Relaxed structures: GaAl2N3

One point defect at a time was put into GaAl2N3: N vacancy (site 2 of 2); H interstitial. The perfect cell has 30 atoms. Its lattice was held, and the atoms relaxed.

A neutral N vacancy (site 2 of 2) in GaAl2N3 (Immm), 30-atom cell, spin-polarized, relaxed in PBE (VASP):
{"group": "C2/m", "cell": {"a": 9.71, "b": 8.79, "c": 7.171, "beta": 119.51}, "sites": [["Al", "4h", 0, 0.3373, 0.5], ["Al", "8j", 0.1024, 0.1724, 0.8945], ["Al", "8j", 0.2007, 0.3323, 0.3046], ["Ga", "2c", 0, 0, 0.5], ["Ga", "4i", 0.1003, 0.5, 0.8976], ["Ga", "4i", 0.1814, 0, 0.2743], ["N", "4g", 0, 0.3216, 0], ["N", "4i", 0.1019, 0.5, 0.3994], ["N", "4i", 0.1979, 0, 0.8045], ["N", "8j", 0.0985, 0.177, 0.4042], ["N", "8j", 0.2007, 0.326, 0.8017]]}

A neutral H interstitial in GaAl2N3 (Immm), 30-atom cell, relaxed in PBE (VASP):
31
Lattice="-4.3919 -2.0697 -4.3949 -4.3919 -2.0697 4.3949 -5.8558 4.1395 0" pbc="T T T"
N -4.402 -2.056 -4.377
H -5.869 -0.412 -3.607
Al -5.833 -2.249 -2.901
N -8.777 -0.003 -2.868
Al -8.778 2.071 -2.93
N -5.842 0.097 -2.718
N -7.285 -2.087 -1.584
Al -10.228 -0.046 -1.461
Al -7.336 0.021 -1.478
Al -4.355 -0.035 -1.471
N -10.243 2.057 -1.548
N -7.322 2.083 -1.538
Ga -8.602 -2.056 -0.116
Ga -5.805 -2.069 0.003
N -11.708 -0.004 -0.006
N -8.772 -0.016 -0.016
N -5.844 -0.007 -0.005
N -2.904 0.016 0.009
Ga -5.884 2.049 -0.022
Ga -8.781 2.056 -0.028
Al -7.303 -0.015 1.445
Al -4.383 0.007 1.437
N -7.31 -2.067 1.532
Al -10.253 0.027 1.45
N -7.309 2.027 1.538
N -10.241 2.068 1.529
N -8.801 0.012 2.823
Al -5.848 -2.05 2.936
N -5.842 -0.006 2.867
Al -8.794 2.056 2.902
Ga -7.489 0.033 4.274
